Relaxed structures: SrMg8Zn4

One point defect at a time was put into SrMg8Zn4: Zn vacancy; Mg interstitial. The perfect cell has 26 atoms. Its lattice was held, and the atoms relaxed.

SrMg8Zn4 (C2/m), relaxed in r2SCAN:
{"group": "C2/m", "cell": {"a": 11.3, "b": 9.803, "c": 5.621, "beta": 119.83}, "sites": [["Mg", "4g", 0, 0.3489, 0], ["Mg", "4h", 0, 0.2186, 0.5], ["Mg", "4i", 0.1511, 0.5, 0.651], ["Mg", "4i", 0.2184, 0, 0.7178], ["Sr", "2a", 0, 0, 0], ["Zn", "4e", 0.25, 0.25, 0], ["Zn", "4f", 0.25, 0.25, 0.5]]}

SrMg8Zn4 (C2/m), relaxed in PBEsol:
{"group": "C2/m", "cell": {"a": 11.249, "b": 9.756, "c": 5.6, "beta": 119.86}, "sites": [["Mg", "4g", 0, 0.3483, 0], ["Mg", "4h", 0, 0.2181, 0.5], ["Mg", "4i", 0.1517, 0.5, 0.6515], ["Mg", "4i", 0.2178, 0, 0.7173], ["Sr", "2a", 0, 0, 0], ["Zn", "4e", 0.25, 0.25, 0], ["Zn", "4f", 0.25, 0.25, 0.5]]}

A neutral Zn vacancy in SrMg8Zn4 (C2/m), 26-atom cell, relaxed in r2SCAN:
25
Lattice="-4.9013 4.9013 2.8105 4.9013 4.9013 2.8105 4.9013 4.9013 -8.4316" pbc="T T T"
Mg 2.78 4.913 -5.613
Mg 4.955 7.071 -5.624
Mg 6.38 9.827 -5.566
Zn 2.451 2.451 -4.216
Zn 2.472 7.373 -4.209
Zn 7.35 7.364 -4.156
Mg 1.483 4.9 -2.814
Sr 4.901 4.901 -2.811
Mg 0.013 7.673 -2.811
Mg 4.904 8.328 -2.812
Mg 2.182 9.846 -2.811
Mg 4.924 11.291 -2.754
Zn 2.451 7.352 -1.405
Mg -0.022 3.412 -0.056
Sr 0 0 0
Mg 2.719 4.858 0
Mg -0.003 6.376 0.002
Mg 4.888 7.03 0.001
Mg 3.419 9.803 0.004
Zn -2.449 7.34 1.345
Zn -2.451 2.451 1.405
Zn 2.429 7.331 1.398
Mg -1.479 4.877 2.755
Mg -0.053 7.633 2.814
Mg 2.121 9.79 2.802

A neutral Zn vacancy in SrMg8Zn4 (C2/m), 26-atom cell, relaxed in PBEsol:
25
Lattice="-4.8778 4.8778 2.8001 4.8778 4.8778 2.8001 4.8778 4.8778 -8.4003" pbc="T T T"
Mg 2.771 4.894 -5.59
Mg 4.933 7.035 -5.609
Mg 6.361 9.768 -5.553
Zn 2.439 2.439 -4.2
Zn 2.457 7.34 -4.196
Zn 7.313 7.33 -4.136
Mg 1.482 4.878 -2.803
Sr 4.878 4.878 -2.8
Mg 0.014 7.645 -2.799
Mg 4.878 8.282 -2.8
Mg 2.163 9.807 -2.808
Mg 4.888 11.249 -2.749
Zn 2.439 7.317 -1.4
Mg -0.01 3.384 -0.051
Sr 0 0 0
Mg 2.714 4.826 0.007
Mg 0 6.352 0
Mg 4.864 6.989 -0.001
Mg 3.396 9.755 0.003
Zn -2.436 7.304 1.336
Zn -2.439 2.439 1.4
Zn 2.421 7.294 1.396
Mg -1.483 4.865 2.753
Mg -0.055 7.598 2.809
Mg 2.107 9.74 2.79

A neutral Mg interstitial in SrMg8Zn4 (C2/m), 26-atom cell, relaxed in r2SCAN:
27
Lattice="-4.9013 4.9013 2.8105 4.9013 4.9013 2.8105 4.9013 4.9013 -8.4316" pbc="T T T"
Zn 7.255 7.445 -6.624
Mg 4.546 7.231 -6.042
Mg 2.453 4.911 -5.61
Mg 3.023 9.825 -5.58
Sr 9.422 9.516 -5.457
Zn 2.117 7.364 -4.256
Zn 7.018 7.359 -4.154
Zn 6.732 12.335 -3.962
Mg 4.562 8.425 -3.061
Sr 4.521 5.208 -2.953
Mg 1.181 4.828 -2.823
Mg 1.726 9.813 -2.8
Mg 4.562 11.2 -2.539
Mg -0.355 7.493 -2.368
Zn 2.354 7.279 -1.786
Zn 6.732 7.29 -1.638
Mg 1.224 2.444 -0.56
Mg 4.446 7.186 -0.088
Mg -0.379 4.911 0.011
Mg 2.686 4.911 0.011
Mg 3.023 9.8 -0.02
Zn -1.669 7.328 0.424
Mg 1.224 7.379 0.582
Zn 3.232 7.396 2.408
Mg 1.181 4.994 2.845
Mg 1.531 9.813 2.821
Mg -0.455 7.538 2.92

A neutral Mg interstitial in SrMg8Zn4 (C2/m), 26-atom cell, relaxed in PBEsol:
27
Lattice="-4.8778 4.8778 2.8001 4.8778 4.8778 2.8001 4.8778 4.8778 -8.4003" pbc="T T T"
Zn 7.221 7.42 -6.596
Mg 4.524 7.186 -6.02
Mg 2.46 4.888 -5.59
Mg 3.005 9.776 -5.556
Sr 9.378 9.461 -5.442
Zn 2.105 7.33 -4.242
Zn 6.983 7.323 -4.137
Zn 6.697 12.283 -3.945
Mg 4.54 8.383 -3.058
Sr 4.501 5.193 -2.937
Mg 1.186 4.8 -2.813
Mg 1.7 9.766 -2.789
Mg 4.54 11.148 -2.521
Mg -0.354 7.467 -2.359
Zn 2.343 7.233 -1.783
Zn 6.697 7.248 -1.634
Mg 1.209 2.417 -0.555
Mg 4.427 7.15 -0.095
Mg -0.378 4.888 0.011
Mg 2.672 4.888 0.011
Mg 3.005 9.755 -0.023
Zn -1.658 7.307 0.423
Mg 1.209 7.358 0.577
Zn 3.219 7.346 2.399
Mg 1.186 4.975 2.834
Mg 1.523 9.766 2.811
Mg -0.451 7.503 2.917
